Relaxed structures: Y2Pd2Al

One point defect at a time was put into Y2Pd2Al: Pd vacancy; H interstitial. The perfect cell has 30 atoms. Its lattice was held, and the atoms relaxed.

A neutral Pd vacancy in Y2Pd2Al (P4/mbm), 30-atom cell, relaxed in r2SCAN:
{"group": "Amm2", "cell": {"a": 11.318, "b": 10.581, "c": 10.581}, "sites": [["Al", "4d", 0, 0.2395, 0.2414], ["Al", "8f", 0.3307, 0.2499, 0.7501], ["Pd", "2a", 0, 0, 0.1194], ["Pd", "4c", 0.334, 0, 0.1319], ["Pd", "4c", 0.3343, 0, 0.8701], ["Pd", "4d", 0, 0.1313, 0.5036], ["Pd", "8f", 0.3295, 0.1304, 0.503], ["Y", "2b", 0.5, 0, 0.3261], ["Y", "2b", 0.5, 0, 0.6773], ["Y", "4c", 0.163, 0, 0.6825], ["Y", "4c", 0.1647, 0, 0.3227], ["Y", "4e", 0.5, 0.1789, 0.0016], ["Y", "8f", 0.1668, 0.1761, 0.9973]]}

A neutral Pd vacancy in Y2Pd2Al (P4/mbm), 30-atom cell, relaxed in PBEsol:
{"group": "Amm2", "cell": {"a": 11.29, "b": 10.447, "c": 10.447}, "sites": [["Al", "4d", 0, 0.2397, 0.242], ["Al", "8f", 0.3308, 0.25, 0.2502], ["Pd", "2a", 0, 0, 0.1198], ["Pd", "4c", 0.3341, 0, 0.1324], ["Pd", "4c", 0.3344, 0, 0.8692], ["Pd", "4d", 0, 0.1321, 0.5032], ["Pd", "8f", 0.3292, 0.1311, 0.5031], ["Y", "2b", 0.5, 0, 0.3277], ["Y", "2b", 0.5, 0, 0.6759], ["Y", "4c", 0.1627, 0, 0.6812], ["Y", "4c", 0.1647, 0, 0.324], ["Y", "4e", 0.5, 0.1777, 0.0015], ["Y", "8f", 0.1668, 0.1746, 0.9972]]}

A neutral H interstitial in Y2Pd2Al (P4/mbm), 30-atom cell, relaxed in r2SCAN:
{"group": "P4/m", "cell": {"a": 7.482, "c": 11.318}, "sites": [["Al", "1b", 0, 0, 0.5], ["Al", "1d", 0.5, 0.5, 0.5], ["Al", "2g", 0, 0, 0.1638], ["Al", "2h", 0.5, 0.5, 0.1773], ["H", "1c", 0.5, 0.5, 0], ["Pd", "4k", 0.1295, 0.3668, 0.5], ["Pd", "8l", 0.129, 0.3657, 0.1664], ["Y", "4j", 0.1803, 0.6707, 0], ["Y", "8l", 0.1774, 0.6746, 0.3335]]}

A neutral H interstitial in Y2Pd2Al (P4/mbm), 30-atom cell, relaxed in PBEsol:
{"group": "P4/m", "cell": {"a": 7.387, "c": 11.29}, "sites": [["Al", "1b", 0, 0, 0.5], ["Al", "1d", 0.5, 0.5, 0.5], ["Al", "2g", 0, 0, 0.1634], ["Al", "2h", 0.5, 0.5, 0.1789], ["H", "1c", 0.5, 0.5, 0], ["Pd", "4k", 0.1298, 0.3657, 0.5], ["Pd", "8l", 0.1286, 0.364, 0.1664], ["Y", "4j", 0.1808, 0.6678, 0], ["Y", "8l", 0.1762, 0.6729, 0.3335]]}
